Relaxed structures: CoCu3

In CoCu3, every Co atom was replaced by Ni or Rh. Each began in the structure of CoCu3, and the atoms and the lattice relaxed within its symmetry.

NiCu3 (Cmme), spin-polarized, unstable to distortion according to a learned potential, relaxed in PBEsol (VASP):
{"group": "Cmme", "cell": {"a": 2.674, "b": 4.078, "c": 16.326}, "sites": [["Cu", "4g", 0, 0.25, 0.1897], ["Cu", "4g", 0, 0.25, 0.6837], ["Cu", "4g", 0, 0.25, 0.9368], ["Ni", "4g", 0, 0.25, 0.4399]]}

RhCu3 (Cmme), held on the lattice of CoCu3, relaxed in PBEsol (VASP):
{"group": "Cmme", "cell": {"a": 2.67, "b": 4.078, "c": 16.422}, "sites": [["Cu", "4g", 0, 0.25, 0.1806], ["Cu", "4g", 0, 0.25, 0.6993], ["Cu", "4g", 0, 0.25, 0.9398], ["Rh", "4g", 0, 0.25, 0.4306]]}
